Relaxed structures: Ge5Si5C2

A uniaxial stress strained Ge5Si5C2 along [010]. Positive strain is tensile. Indices refer to the conventional cell of the ordered crystal (Cm). The atoms and the rest of the lattice relaxed, so that the only stress is the imposed one.

Ge5Si5C2 (Cm), relaxed in r2SCAN (VASP):
{"group": "Cm", "cell": {"a": 19.104, "b": 3.638, "c": 6.431, "beta": 109.15}, "sites": [["C", "2a", 0.2999, 0, 0.6227], ["C", "2a", 0.4496, 0.5, 0.6299], ["Ge", "2a", 0.0677, 0, 0.7364], ["Ge", "2a", 0.1249, 0, 0.126], ["Ge", "2a", 0.2559, 0, 0.2793], ["Ge", "2a", 0.4203, 0.5, 0.2958], ["Ge", "2a", 0.4553, 0, 0.1149], ["Si", "2a", 0.0817, 0.5, 0.2563], ["Si", "2a", 0.1268, 0.5, 0.6265], ["Si", "2a", 0.2638, 0.5, 0.7264], ["Si", "2a", 0.2946, 0.5, 0.1192], ["Si", "2a", 0.4095, 0, 0.7165]]}

Ge5Si5C2 (Cm), relaxed in PBEsol (GPAW):
{"group": "Cm", "cell": {"a": 19.107, "b": 3.609, "c": 6.457, "beta": 109.07}, "sites": [["C", "2a", 0.3003, 0, 0.6229], ["C", "2a", 0.4492, 0.5, 0.6308], ["Ge", "2a", 0.0667, 0, 0.7365], ["Ge", "2a", 0.1249, 0, 0.125], ["Ge", "2a", 0.2562, 0, 0.2817], ["Ge", "2a", 0.4197, 0.5, 0.2983], ["Ge", "2a", 0.4546, 0, 0.1112], ["Si", "2a", 0.0813, 0.5, 0.2615], ["Si", "2a", 0.1285, 0.5, 0.6307], ["Si", "2a", 0.265, 0.5, 0.7239], ["Si", "2a", 0.294, 0.5, 0.1141], ["Si", "2a", 0.4096, 0, 0.7134]]}

Ge5Si5C2 (Cm), +0.8% uniaxial strain along [010], relaxed in r2SCAN (VASP):
{"group": "Cm", "cell": {"a": 19.065, "b": 3.667, "c": 6.42, "beta": 109.05}, "sites": [["C", "2a", 0.2998, 0, 0.6223], ["C", "2a", 0.4497, 0.5, 0.63], ["Ge", "2a", 0.0679, 0, 0.7362], ["Ge", "2a", 0.1247, 0, 0.1266], ["Ge", "2a", 0.256, 0, 0.2788], ["Ge", "2a", 0.4205, 0.5, 0.2956], ["Ge", "2a", 0.4552, 0, 0.1154], ["Si", "2a", 0.0819, 0.5, 0.2558], ["Si", "2a", 0.1267, 0.5, 0.6266], ["Si", "2a", 0.2637, 0.5, 0.7264], ["Si", "2a", 0.2945, 0.5, 0.1196], ["Si", "2a", 0.4094, 0, 0.7168]]}

Ge5Si5C2 (Cm), +0.8% uniaxial strain along [010], relaxed in PBEsol (GPAW):
{"group": "Cm", "cell": {"a": 19.061, "b": 3.638, "c": 6.442, "beta": 108.91}, "sites": [["C", "2a", 0.3001, 0, 0.623], ["C", "2a", 0.4492, 0.5, 0.6308], ["Ge", "2a", 0.0666, 0, 0.7361], ["Ge", "2a", 0.1248, 0, 0.1252], ["Ge", "2a", 0.2564, 0, 0.2817], ["Ge", "2a", 0.42, 0.5, 0.298], ["Ge", "2a", 0.4545, 0, 0.1118], ["Si", "2a", 0.0815, 0.5, 0.2605], ["Si", "2a", 0.1282, 0.5, 0.6303], ["Si", "2a", 0.265, 0.5, 0.724], ["Si", "2a", 0.294, 0.5, 0.115], ["Si", "2a", 0.4095, 0, 0.7137]]}

Ge5Si5C2 (Cm), +1.6% uniaxial strain along [010], relaxed in r2SCAN (VASP):
{"group": "Cm", "cell": {"a": 19.026, "b": 3.696, "c": 6.408, "beta": 108.92}, "sites": [["C", "2a", 0.2998, 0, 0.6221], ["C", "2a", 0.4498, 0.5, 0.63], ["Ge", "2a", 0.068, 0, 0.7359], ["Ge", "2a", 0.1245, 0, 0.127], ["Ge", "2a", 0.2561, 0, 0.2786], ["Ge", "2a", 0.4207, 0.5, 0.2953], ["Ge", "2a", 0.4551, 0, 0.1158], ["Si", "2a", 0.082, 0.5, 0.2552], ["Si", "2a", 0.1265, 0.5, 0.6266], ["Si", "2a", 0.2636, 0.5, 0.7265], ["Si", "2a", 0.2944, 0.5, 0.1201], ["Si", "2a", 0.4094, 0, 0.7169]]}

Ge5Si5C2 (Cm), +1.6% uniaxial strain along [010], relaxed in PBEsol (GPAW):
{"group": "Cm", "cell": {"a": 19.016, "b": 3.667, "c": 6.428, "beta": 108.81}, "sites": [["C", "2a", 0.3001, 0, 0.6222], ["C", "2a", 0.4494, 0.5, 0.6311], ["Ge", "2a", 0.0669, 0, 0.7364], ["Ge", "2a", 0.1245, 0, 0.1263], ["Ge", "2a", 0.2563, 0, 0.2806], ["Ge", "2a", 0.4203, 0.5, 0.2978], ["Ge", "2a", 0.4542, 0, 0.1123], ["Si", "2a", 0.0816, 0.5, 0.2603], ["Si", "2a", 0.1281, 0.5, 0.6309], ["Si", "2a", 0.2651, 0.5, 0.7232], ["Si", "2a", 0.2939, 0.5, 0.1151], ["Si", "2a", 0.4096, 0, 0.7137]]}

Ge5Si5C2 (Cm), +2.4% uniaxial strain along [010], relaxed in r2SCAN (VASP):
{"group": "Cm", "cell": {"a": 18.986, "b": 3.725, "c": 6.397, "beta": 108.8}, "sites": [["C", "2a", 0.2997, 0, 0.6216], ["C", "2a", 0.45, 0.5, 0.6301], ["Ge", "2a", 0.0681, 0, 0.7358], ["Ge", "2a", 0.1243, 0, 0.1276], ["Ge", "2a", 0.2563, 0, 0.2782], ["Ge", "2a", 0.4209, 0.5, 0.2952], ["Ge", "2a", 0.4549, 0, 0.1162], ["Si", "2a", 0.0821, 0.5, 0.2548], ["Si", "2a", 0.1264, 0.5, 0.6269], ["Si", "2a", 0.2635, 0.5, 0.7264], ["Si", "2a", 0.2943, 0.5, 0.1203], ["Si", "2a", 0.4093, 0, 0.717]]}

Ge5Si5C2 (Cm), +2.4% uniaxial strain along [010], relaxed in PBEsol (GPAW):
{"group": "Cm", "cell": {"a": 18.958, "b": 3.696, "c": 6.413, "beta": 108.63}, "sites": [["C", "2a", 0.2999, 0, 0.6221], ["C", "2a", 0.4495, 0.5, 0.6313], ["Ge", "2a", 0.0671, 0, 0.736], ["Ge", "2a", 0.1243, 0, 0.1267], ["Ge", "2a", 0.2565, 0, 0.2804], ["Ge", "2a", 0.4206, 0.5, 0.2977], ["Ge", "2a", 0.454, 0, 0.1128], ["Si", "2a", 0.0818, 0.5, 0.2597], ["Si", "2a", 0.1279, 0.5, 0.6309], ["Si", "2a", 0.2651, 0.5, 0.723], ["Si", "2a", 0.2938, 0.5, 0.1156], ["Si", "2a", 0.4096, 0, 0.7139]]}

Ge5Si5C2 (Cm), +2.4% uniaxial strain along [010], other dimensions held, relaxed in r2SCAN (VASP):
{"group": "Cm", "cell": {"a": 19.103, "b": 3.725, "c": 6.431, "beta": 109.15}, "sites": [["C", "2a", 0.2999, 0, 0.6215], ["C", "2a", 0.45, 0.5, 0.6296], ["Ge", "2a", 0.0683, 0, 0.7359], ["Ge", "2a", 0.1244, 0, 0.1277], ["Ge", "2a", 0.2561, 0, 0.2781], ["Ge", "2a", 0.4208, 0.5, 0.295], ["Ge", "2a", 0.455, 0, 0.1167], ["Si", "2a", 0.0821, 0.5, 0.2546], ["Si", "2a", 0.1263, 0.5, 0.6263], ["Si", "2a", 0.2635, 0.5, 0.7267], ["Si", "2a", 0.2944, 0.5, 0.1206], ["Si", "2a", 0.4093, 0, 0.7172]]}

Ge5Si5C2 (Cm), +2.4% uniaxial strain along [010], other dimensions held, relaxed in PBEsol (GPAW):
{"group": "Cm", "cell": {"a": 19.106, "b": 3.696, "c": 6.457, "beta": 109.06}, "sites": [["C", "2a", 0.3001, 0, 0.6219], ["C", "2a", 0.4496, 0.5, 0.6308], ["Ge", "2a", 0.0672, 0, 0.7362], ["Ge", "2a", 0.1244, 0, 0.1268], ["Ge", "2a", 0.2564, 0, 0.2802], ["Ge", "2a", 0.4204, 0.5, 0.2976], ["Ge", "2a", 0.4542, 0, 0.1135], ["Si", "2a", 0.0817, 0.5, 0.2592], ["Si", "2a", 0.1277, 0.5, 0.6299], ["Si", "2a", 0.2649, 0.5, 0.7235], ["Si", "2a", 0.2939, 0.5, 0.1162], ["Si", "2a", 0.4095, 0, 0.7142]]}
